Relaxed structures: GaAl5N6

One point defect at a time was put into GaAl5N6: N vacancy (site 6 of 6); Al vacancy (site 1 of 5); Al-on-Ga antisite. The perfect cell has 48 atoms. Its lattice was held, and the atoms relaxed.

GaAl5N6 (P3m1), relaxed in r2SCAN (VASP):
{"group": "P3m1", "cell": {"a": 3.118, "c": 15.05}, "sites": [["Al", "1a", 0, 0, 0.5016], ["Al", "1a", 0, 0, 0.8316], ["Al", "1b", "1/3", "2/3", 0.3363], ["Al", "1b", "1/3", "2/3", 0.6666], ["Al", "1b", "1/3", "2/3", 0.9965], ["Ga", "1a", 0, 0, 0.1669], ["N", "1a", 0, 0, 0.2979], ["N", "1a", 0, 0, 0.6276], ["N", "1a", 0, 0, 0.9576], ["N", "1b", "1/3", "2/3", 0.1224], ["N", "1b", "1/3", "2/3", 0.4625], ["N", "1b", "1/3", "2/3", 0.7926]]}

A neutral N vacancy (site 6 of 6) in GaAl5N6 (P3m1), 48-atom cell, spin-polarized, relaxed in r2SCAN (VASP):
{"group": "P3m1", "cell": {"a": 6.237, "c": 15.05}, "sites": [["Al", "1a", 0, 0, 0.5018], ["Al", "1a", 0, 0, 0.8317], ["Al", "1b", "1/3", "2/3", 0.3363], ["Al", "1b", "1/3", "2/3", 0.6723], ["Al", "1b", "1/3", "2/3", 0.9962], ["Al", "3d", 0.0009, 0.5005, 0.5023], ["Al", "3d", 0.0028, 0.5014, 0.83], ["Al", "3d", 0.3322, 0.1661, 0.667], ["Al", "3d", 0.3329, 0.1664, 0.9956], ["Al", "3d", 0.3335, 0.1667, 0.3365], ["Ga", "1a", 0, 0, 0.1666], ["Ga", "3d", 0.5001, 0.0003, 0.1667], ["N", "1a", 0, 0, 0.2979], ["N", "1a", 0, 0, 0.6275], ["N", "1a", 0, 0, 0.9574], ["N", "1b", "1/3", "2/3", 0.122], ["N", "1b", "1/3", "2/3", 0.4625], ["N", "3d", 0.001, 0.5005, 0.6288], ["N", "3d", 0.0012, 0.5006, 0.9566], ["N", "3d", 0.3319, 0.166, 0.7924], ["N", "3d", 0.3335, 0.1667, 0.1217], ["N", "3d", 0.3336, 0.1668, 0.4629], ["N", "3d", 0.5, 0.0001, 0.2978]]}

A neutral N vacancy (site 6 of 6) in GaAl5N6 (P3m1), 48-atom cell, spin-polarized, relaxed in PBEsol (VASP):
{"group": "P3m1", "cell": {"a": 6.249, "c": 15.065}, "sites": [["Al", "1a", 0, 0, 0.3359], ["Al", "1a", 0, 0, 0.6719], ["Al", "1a", 0, 0, 0.9967], ["Al", "1c", "2/3", "1/3", 0.5013], ["Al", "1c", "2/3", "1/3", 0.8318], ["Al", "3d", 0.0001, 0.5001, 0.3361], ["Al", "3d", 0.1648, 0.3296, 0.8301], ["Al", "3d", 0.1662, 0.3325, 0.502], ["Al", "3d", 0.5001, 0.0003, 0.996], ["Al", "3d", 0.5006, 0.0013, 0.6669], ["Ga", "1c", "2/3", "1/3", 0.1667], ["Ga", "3d", 0.1668, 0.3336, 0.1668], ["N", "1a", 0, 0, 0.1228], ["N", "1a", 0, 0, 0.4622], ["N", "1c", "2/3", "1/3", 0.2975], ["N", "1c", "2/3", "1/3", 0.6273], ["N", "1c", "2/3", "1/3", 0.9578], ["N", "3d", 0.0001, 0.5001, 0.1224], ["N", "3d", 0.0003, 0.5002, 0.4626], ["N", "3d", 0.166, 0.332, 0.9568], ["N", "3d", 0.1661, 0.3323, 0.6287], ["N", "3d", 0.1667, 0.3334, 0.2974], ["N", "3d", 0.5007, 0.0013, 0.7925]]}

A neutral Al vacancy (site 1 of 5) in GaAl5N6 (P3m1), 48-atom cell, spin-polarized, relaxed in r2SCAN (VASP):
{"group": "P3m1", "cell": {"a": 6.237, "c": 15.05}, "sites": [["Al", "1a", 0, 0, 0.666], ["Al", "1a", 0, 0, 0.9969], ["Al", "1c", "2/3", "1/3", 0.503], ["Al", "1c", "2/3", "1/3", 0.8314], ["Al", "3d", 0.1664, 0.3328, 0.8316], ["Al", "3d", 0.1701, 0.3402, 0.5014], ["Al", "3d", 0.5002, 0.0004, 0.6671], ["Al", "3d", 0.5002, 0.0004, 0.9959], ["Al", "3d", 0.5031, 0.0063, 0.3376], ["Ga", "1c", "2/3", "1/3", 0.1658], ["Ga", "3d", 0.1671, 0.3342, 0.1665], ["N", "1a", 0, 0, 0.1231], ["N", "1a", 0, 0, 0.4785], ["N", "1a", 0, 0, 0.7917], ["N", "1c", "2/3", "1/3", 0.2978], ["N", "1c", "2/3", "1/3", 0.6282], ["N", "1c", "2/3", "1/3", 0.9564], ["N", "3d", 0.0003, 0.5001, 0.7923], ["N", "3d", 0.1664, 0.3328, 0.957], ["N", "3d", 0.1673, 0.3345, 0.6277], ["N", "3d", 0.1842, 0.3684, 0.2941], ["N", "3d", 0.5005, 0.001, 0.1207], ["N", "3d", 0.5008, 0.0017, 0.4632]]}

A neutral Al-on-Ga antisite in GaAl5N6 (P3m1), 48-atom cell, relaxed in r2SCAN (VASP):
{"group": "P3m1", "cell": {"a": 6.237, "c": 15.05}, "sites": [["Al", "1a", 0, 0, 0.1667], ["Al", "1a", 0, 0, 0.5015], ["Al", "1a", 0, 0, 0.8318], ["Al", "1b", "1/3", "2/3", 0.3361], ["Al", "1b", "1/3", "2/3", 0.6665], ["Al", "1b", "1/3", "2/3", 0.9968], ["Al", "3d", 0.3321, 0.1661, 0.3354], ["Al", "3d", 0.3327, 0.1663, 0.9976], ["Al", "3d", 0.3335, 0.1667, 0.6665], ["Al", "3d", 0.5, 0.0001, 0.501], ["Al", "3d", 0.5001, 0.0003, 0.8321], ["Ga", "3d", 0.5001, 0.0002, 0.1669], ["N", "1a", 0, 0, 0.2939], ["N", "1a", 0, 0, 0.6275], ["N", "1a", 0, 0, 0.9579], ["N", "1b", "1/3", "2/3", 0.1224], ["N", "1b", "1/3", "2/3", 0.4622], ["N", "1b", "1/3", "2/3", 0.7929], ["N", "3d", 0.0001, 0.5, 0.2978], ["N", "3d", 0.3259, 0.1629, 0.1239], ["N", "3d", 0.3327, 0.1663, 0.4618], ["N", "3d", 0.3334, 0.1667, 0.7927], ["N", "3d", 0.5, 0.0001, 0.6273], ["N", "3d", 0.5002, 0.0005, 0.9584]]}

A neutral Al-on-Ga antisite in GaAl5N6 (P3m1), 48-atom cell, relaxed in PBEsol (VASP):
{"group": "P3m1", "cell": {"a": 6.249, "c": 15.065}, "sites": [["Al", "1a", 0, 0, 0.1666], ["Al", "1a", 0, 0, 0.5012], ["Al", "1a", 0, 0, 0.8319], ["Al", "1b", "1/3", "2/3", 0.3358], ["Al", "1b", "1/3", "2/3", 0.6664], ["Al", "1b", "1/3", "2/3", 0.997], ["Al", "3d", 0.3322, 0.1661, 0.3351], ["Al", "3d", 0.3329, 0.1664, 0.9977], ["Al", "3d", 0.3335, 0.1667, 0.6665], ["Al", "3d", 0.5001, 0.0001, 0.5008], ["Al", "3d", 0.5001, 0.0002, 0.8321], ["Ga", "3d", 0.5001, 0.0002, 0.167], ["N", "1a", 0, 0, 0.2939], ["N", "1a", 0, 0, 0.6275], ["N", "1a", 0, 0, 0.9582], ["N", "1b", "1/3", "2/3", 0.1231], ["N", "1b", "1/3", "2/3", 0.462], ["N", "1b", "1/3", "2/3", 0.793], ["N", "3d", 0.0001, 0.5, 0.2974], ["N", "3d", 0.327, 0.1635, 0.1243], ["N", "3d", 0.3328, 0.1664, 0.4616], ["N", "3d", 0.3334, 0.1667, 0.7928], ["N", "3d", 0.5, 0.0001, 0.6272], ["N", "3d", 0.5002, 0.0004, 0.9585]]}
